Relaxed structures: Pb2RuTaO6

Hydrostatic pressure was applied to Pb2RuTaO6. The atoms and the lattice relaxed at each pressure.

Pb2RuTaO6 (P4/mmm), spin-polarized, unstable to distortion according to a learned potential, relaxed in TM (VASP):
{"group": "P4/mmm", "cell": {"a": 4.026, "c": 8.018}, "sites": [["O", "2e", 0, 0.5, 0.5], ["O", "2f", 0, 0.5, 0], ["O", "2g", 0, 0, 0.255], ["Pb", "2h", 0.5, 0.5, 0.2199], ["Ru", "1a", 0, 0, 0], ["Ta", "1b", 0, 0, 0.5]]}

Pb2RuTaO6 (P4/mmm), spin-polarized, unstable to distortion according to a learned potential, relaxed in TPSS (VASP):
{"group": "P4/mmm", "cell": {"a": 4.022, "c": 8.016}, "sites": [["O", "2e", 0, 0.5, 0.5], ["O", "2f", 0, 0.5, 0], ["O", "2g", 0, 0, 0.2541], ["Pb", "2h", 0.5, 0.5, 0.218], ["Ru", "1a", 0, 0, 0], ["Ta", "1b", 0, 0, 0.5]]}

Pb2RuTaO6 (P4/mmm), at 5 GPa, spin-polarized, relaxed in r2SCAN (VASP):
{"group": "P4/mmm", "cell": {"a": 3.99, "c": 7.952}, "sites": [["O", "2e", 0, 0.5, 0.5], ["O", "2f", 0, 0.5, 0], ["O", "2g", 0, 0, 0.2547], ["Pb", "2h", 0.5, 0.5, 0.2199], ["Ru", "1a", 0, 0, 0], ["Ta", "1b", 0, 0, 0.5]]}

Pb2RuTaO6 (P4/mmm), at 5 GPa, spin-polarized, relaxed in PBEsol (Quantum ESPRESSO):
{"group": "P4/mmm", "cell": {"a": 3.969, "c": 7.888}, "sites": [["O", "2e", 0, 0.5, 0.5], ["O", "2f", 0, 0.5, 0], ["O", "2g", 0, 0, 0.2528], ["Pb", "2h", 0.5, 0.5, 0.2209], ["Ru", "1a", 0, 0, 0], ["Ta", "1b", 0, 0, 0.5]]}

Pb2RuTaO6 (P4/mmm), at 5 GPa, spin-polarized, relaxed in TM (VASP):
{"group": "P4/mmm", "cell": {"a": 3.994, "c": 7.949}, "sites": [["O", "2e", 0, 0.5, 0.5], ["O", "2f", 0, 0.5, 0], ["O", "2g", 0, 0, 0.2543], ["Pb", "2h", 0.5, 0.5, 0.2211], ["Ru", "1a", 0, 0, 0], ["Ta", "1b", 0, 0, 0.5]]}

Pb2RuTaO6 (P4/mmm), at 5 GPa, spin-polarized, relaxed in TPSS (VASP):
{"group": "P4/mmm", "cell": {"a": 3.99, "c": 7.945}, "sites": [["O", "2e", 0, 0.5, 0.5], ["O", "2f", 0, 0.5, 0], ["O", "2g", 0, 0, 0.2535], ["Pb", "2h", 0.5, 0.5, 0.2194], ["Ru", "1a", 0, 0, 0], ["Ta", "1b", 0, 0, 0.5]]}

Pb2RuTaO6 (P4/mmm), at 10 GPa, spin-polarized, relaxed in r2SCAN (VASP):
{"group": "P4/mmm", "cell": {"a": 3.962, "c": 7.89}, "sites": [["O", "2e", 0, 0.5, 0.5], ["O", "2f", 0, 0.5, 0], ["O", "2g", 0, 0, 0.2541], ["Pb", "2h", 0.5, 0.5, 0.221], ["Ru", "1a", 0, 0, 0], ["Ta", "1b", 0, 0, 0.5]]}

Pb2RuTaO6 (P4/mmm), at 10 GPa, spin-polarized, relaxed in PBEsol (Quantum ESPRESSO):
{"group": "P4/mmm", "cell": {"a": 3.941, "c": 7.83}, "sites": [["O", "2e", 0, 0.5, 0.5], ["O", "2f", 0, 0.5, 0], ["O", "2g", 0, 0, 0.2523], ["Pb", "2h", 0.5, 0.5, 0.2218], ["Ru", "1a", 0, 0, 0], ["Ta", "1b", 0, 0, 0.5]]}

Pb2RuTaO6 (P4/mmm), at 10 GPa, spin-polarized, relaxed in TM (VASP):
{"group": "P4/mmm", "cell": {"a": 3.966, "c": 7.888}, "sites": [["O", "2e", 0, 0.5, 0.5], ["O", "2f", 0, 0.5, 0], ["O", "2g", 0, 0, 0.2538], ["Pb", "2h", 0.5, 0.5, 0.222], ["Ru", "1a", 0, 0, 0], ["Ta", "1b", 0, 0, 0.5]]}

Pb2RuTaO6 (P4/mmm), at 10 GPa, spin-polarized, relaxed in TPSS (VASP):
{"group": "P4/mmm", "cell": {"a": 3.961, "c": 7.883}, "sites": [["O", "2e", 0, 0.5, 0.5], ["O", "2f", 0, 0.5, 0], ["O", "2g", 0, 0, 0.253], ["Pb", "2h", 0.5, 0.5, 0.2206], ["Ru", "1a", 0, 0, 0], ["Ta", "1b", 0, 0, 0.5]]}

Pb2RuTaO6 (P4/mmm), at 15 GPa, spin-polarized, relaxed in r2SCAN (VASP):
{"group": "P4/mmm", "cell": {"a": 3.937, "c": 7.834}, "sites": [["O", "2e", 0, 0.5, 0.5], ["O", "2f", 0, 0.5, 0], ["O", "2g", 0, 0, 0.2536], ["Pb", "2h", 0.5, 0.5, 0.2218], ["Ru", "1a", 0, 0, 0], ["Ta", "1b", 0, 0, 0.5]]}

Pb2RuTaO6 (P4/mmm), at 15 GPa, spin-polarized, relaxed in PBEsol (Quantum ESPRESSO):
{"group": "P4/mmm", "cell": {"a": 3.915, "c": 7.776}, "sites": [["O", "2e", 0, 0.5, 0.5], ["O", "2f", 0, 0.5, 0], ["O", "2g", 0, 0, 0.2519], ["Pb", "2h", 0.5, 0.5, 0.2226], ["Ru", "1a", 0, 0, 0], ["Ta", "1b", 0, 0, 0.5]]}

Pb2RuTaO6 (P4/mmm), at 15 GPa, spin-polarized, relaxed in TM (VASP):
{"group": "P4/mmm", "cell": {"a": 3.939, "c": 7.833}, "sites": [["O", "2e", 0, 0.5, 0.5], ["O", "2f", 0, 0.5, 0], ["O", "2g", 0, 0, 0.2533], ["Pb", "2h", 0.5, 0.5, 0.2228], ["Ru", "1a", 0, 0, 0], ["Ta", "1b", 0, 0, 0.5]]}

Pb2RuTaO6 (P4/mmm), at 15 GPa, spin-polarized, relaxed in TPSS (VASP):
{"group": "P4/mmm", "cell": {"a": 3.935, "c": 7.827}, "sites": [["O", "2e", 0, 0.5, 0.5], ["O", "2f", 0, 0.5, 0], ["O", "2g", 0, 0, 0.2526], ["Pb", "2h", 0.5, 0.5, 0.2215], ["Ru", "1a", 0, 0, 0], ["Ta", "1b", 0, 0, 0.5]]}
